Crystal record: K2N3Br (P4/mbm)

K2N3Br was built from Cs2N3Br (P4/mbm) by replacing Cs by K.

The geometry is from HSE06 (VASP, 520 eV cutoff) under symmetry constraints. Values from r2SCAN (VASP) and the machine-learned potential PET-OMat-S follow a separate relaxation.

Computing times, on virtual CPUs of a shared Intel Xeon server
Method | k-points | One run
HSE06 (VASP) | 4×4×3 | 6.1 min on 16 CPUs
r2SCAN (VASP) | 4×4×3 | 3.1 min on 1 CPU
revTPSS (VASP) | 4×4×3 | 5 min on 1 CPU
mBEEF (VASP) | 4×4×3 | 3.7 min on 1 CPU
HSE06+BSE (VASP) | 4×4×3 | 18 min on 16 CPUs
PET-OMat-S | n/a | under 1 s on 1 CPU
One run is the wall time to compute the 12-atom cell from scratch, at fixed geometry with those k-points, plus any analysis of its bands, orbitals and charges, which differs between methods. Semilocal runs correct the energies, forces and stresses of HSE06 (VASP) for a coarse k-mesh, and a single run's time leaves them out. The time of a method with +BSE in its name includes its semilocal bands and screening, but not the run whose gap it borrows.

The formation energy's elemental references include the Br2 molecule.

The crystal is tetragonal (P4/mbm). Its primitive cell in extended XYZ format, in Å:
12
Lattice="5.9476 0 0 0 5.9476 0 0 0 7.5357" pbc="T T T"
N 0 2.974 3.768
N 2.974 0 3.768
N 0.829 3.803 3.768
N 5.118 2.144 3.768
N 2.144 0.829 3.768
N 3.803 5.118 3.768
Br 0 2.974 0
Br 2.974 0 0
K 0 0 1.908
K 0 0 5.627
K 2.974 2.974 5.627
K 2.974 2.974 1.908

K has 4 Br at 3.53 and 4 N at 2.96 Å.

At 0 K, PBEsol in the program VASP finds no imaginary vibration at the zone centre.

Band gap (eV): HSE06 gives 4.99, r2SCAN gives 4.43
Formation energy (eV/atom): HSE06 gives −0.690, r2SCAN gives −0.837, PET-OMat-S gives −0.763
Volume per atom (Å³): HSE06 gives 22.21, r2SCAN gives 21.35, PET-OMat-S gives 22.76
Bulk modulus (GPa): PET-OMat-S gives 17
Harmonic-mean electron mass (m_e): r2SCAN gives 0.750
Shear modulus (GPa): PET-OMat-S gives 10

In HSE06 the valence edge is mainly N p. Hartree-Fock in the program VASP has no result, as it failed a test of convergence. Excitons were added by the Bethe-Salpeter equation (HSE06+BSE, in VASP), on PBEsol bands moved rigidly to the gap of HSE06. In tests, such excitons' binding energies lay up to 35% above those of published calculations. The ions are held still. In a polar crystal their screening weakens the real binding, at times severalfold if it is well under 1 eV. The equation's k-mesh and limited bands can put its refractive index 5% off, or 10% near the absorption edge. HSE06's gap is often 1 to 3 eV too narrow in a wide-gap crystal, and about 1 eV in a thin film, which puts the excitons too low by as much, and an index up to 15% too high. In HSE06+BSE, the lowest direct exciton's binding energy is 2.39 eV and the mean refractive index at 589 nm is 1.79. The binding energy counts from the smallest direct gap, and that exciton is dark or weak.